Relaxed structures: YN

In YN, every Y atom was replaced by B or Sc. Each began in the structure of YN, and the atoms and the lattice relaxed within its symmetry.

ScN (P63/mmc), relaxed in r2SCAN (VASP):
{"group": "P6_3/mmc", "cell": {"a": 3.723, "c": 4.499}, "sites": [["N", "2d", "1/3", "2/3", 0.75], ["Sc", "2c", "1/3", "2/3", 0.25]]}

ScN (P63/mmc), held on the lattice of YN, relaxed in r2SCAN (VASP):
{"group": "P6_3/mmc", "cell": {"a": 4.019, "c": 4.904}, "sites": [["N", "2d", "1/3", "2/3", 0.75], ["Sc", "2c", "1/3", "2/3", 0.25]]}

ScN (P63/mmc), held on the lattice of YN, relaxed in PBEsol (Quantum ESPRESSO):
{"group": "P6_3/mmc", "cell": {"a": 3.989, "c": 4.864}, "sites": [["N", "2d", "1/3", "2/3", 0.75], ["Sc", "2c", "1/3", "2/3", 0.25]]}
